Orthorhombic CdSnZn2O4 from first principles

The starting structure is that of SnO (P4/nmm), with 1/2 of the Sn replaced by Zn and 1/4 of the Sn replaced by Cd in one ordered arrangement.

Method
VASP relaxed the cell in r2SCAN, with PBE PAW potentials (O, Zn, Cd, Sn_d), a 520 eV cutoff, Gaussian smearing of 0.1 eV. That geometry also served for the hybrid HSE06 (VASP). A copy was also relaxed with PBEsol (VASP) and the machine-learned potential MACE-MPA-0.

Computing times, on virtual CPUs of a shared Intel Xeon server
Method | k-points | One run
r2SCAN (VASP) | 7×7×10 | not given
r2SCAN (GPAW) | 7×7×10 | 8.7 min on 8 CPUs
PBEsol (VASP) | 7×7×10 | not given
LMBJ (VASP) | 7×7×10 | not given
HSE06 (VASP) | 6×6×10 | not given
MACE-MPA-0 | n/a | under 1 s on 1 CPU
One run is the wall time to compute the 8-atom cell from scratch, at fixed geometry with those k-points, plus any analysis of its bands, orbitals and charges, which differs between methods. HSE06 (VASP) takes its exact exchange from every second k-point along each axis.

A machine-learned potential finds that this structure, once disturbed, distorts and gains at least 164 meV per atom.

Properties
Property | Method and value
Band gap (eV) | r2SCAN gives 0.39, HSE06 gives 0.89, PBEsol gives 0.14
Formation energy (eV/atom) | r2SCAN gives −1.157, PBEsol gives −1.039, MACE-MPA-0 gives −1.165
Volume per atom (Å³) | r2SCAN gives 16.33, PBEsol gives 15.86, MACE-MPA-0 gives 19.31
Harmonic-mean electron mass (m_e) | r2SCAN gives 0.363

In r2SCAN the gap is indirect; the valence edge is mainly O p and Sn s. LMBJ in the program VASP disagrees on the band gap, giving 1.36 eV.

Stability
At 0 K, MACE-MPA-0 finds it unstable, with imaginary vibration at the zone centre (down to 88i cm⁻¹).

Structure
Orthorhombic, Pmm2 (No. 25), with a = 5.598 Å, b = 5.671 Å, c = 4.114 Å
O 4i (0.245, 0.245, 0.998)
Zn 1c (1/2, 0, 0.936), 1a (0, 0, 0.079)
Cd 1d (1/2, 1/2, 0.231)
Sn 1b (0, 1/2, 0.763)

Zn has 4 O at 1.98 to 2.01 Å; Cd has 4 O at 2.25 Å; Sn has 4 O at 2.21 Å.